Sc2In2Al2GaN7 (Cm)

This crystal was derived from Sc2In2Ga3N7 (Cm; itself made from ScN by substitution) by replacing 66.7% of the Ga by Al in an ordered pattern.

We optimised the atoms and lattice with plane-wave HSE06 in VASP, keeping the symmetry. For comparison we relaxed it with r2SCAN (VASP) and the machine-learned potential PET-MAD-S 1.6+D3(BJ).

Computing times, on virtual CPUs of a shared AMD EPYC server
Method | k-points | One run
HSE06 (VASP) | 3×3×2 | 12 min on 16 CPUs
r2SCAN (VASP) | 6×6×4 | 3.1 min on 6 CPUs
HSE06+BSE (VASP) | 7×7×4 | 50 min on 16 CPUs
PET-MAD-S 1.6+D3(BJ) | n/a | under 1 s on 1 CPU
One run is the wall time to compute the 14-atom cell from scratch, at fixed geometry with those k-points, plus any analysis of its bands, orbitals and charges, which differs between methods. Semilocal runs correct the energies, forces and stresses of HSE06 (VASP) for a coarse k-mesh, and a single run's time leaves them out. The time of a method with +BSE in its name includes its semilocal bands and screening, but not the run whose gap it borrows.

A machine-learned potential finds that this structure, once disturbed, distorts and gains at least 9 meV per atom. The HSE06 k-mesh is coarse, which can put its gap about 0.1 eV off.

data_Sc2In2Al2GaN7
_symmetry_space_group_name_H-M 'Cm'
_symmetry_Int_Tables_number 8
_cell_length_a 9.848
_cell_length_b 4.446
_cell_length_c 6.879
_cell_angle_alpha 90
_cell_angle_beta 98.25
_cell_angle_gamma 90
loop_
_atom_site_label
_atom_site_fract_x
_atom_site_fract_y
_atom_site_fract_z
N1 0.2015 0 0.1392
N2 0.9337 0 0.2887
N3 0.6511 0 0.4576
N4 0.3609 0 0.5639
N5 0.0552 0 0.7191
N6 0.8053 0 0.8511
N7 0.5056 0 0.9894
Sc1 0.4298 0 0.2825
Sc2 0.1418 0 0.4378
Al1 0.0017 0 0.9883
Al2 0.8563 0 0.58
Ga1 0.5578 0 0.7085
In1 0.7174 0 0.1426
In2 0.2819 0 0.8513

Property | HSE06 | r2SCAN | PET-MAD-S 1.6+D3(BJ)
Band gap (eV) | 3.07 | 2.23 | n/a
Formation energy (eV/atom) | −0.824 | −0.944 | −1.033
Volume per atom (Å³) | 10.65 | 10.74 | 10.50
Harmonic-mean electron mass (m_e) | n/a | 1.036 | n/a
Harmonic-mean hole mass (m_e) | n/a | 0.98 | n/a

In HSE06 the gap is indirect. Excitons were added by the Bethe-Salpeter equation (HSE06+BSE, in VASP), on r2SCAN bands moved rigidly to the gap of HSE06. The equation's k-mesh and limited bands can put its refractive index 5% off, or 10% near the absorption edge. HSE06's gap is often 1 to 3 eV too narrow in a wide-gap crystal, and about 1 eV in a thin film, which puts the excitons too low by as much, and an index up to 15% too high. In HSE06+BSE, the mean refractive index at 589 nm is 2.77.

At 0 K, PET-MAD-S 1.6+D3(BJ) finds it unstable, with imaginary vibration at the zone centre (down to 127i cm⁻¹).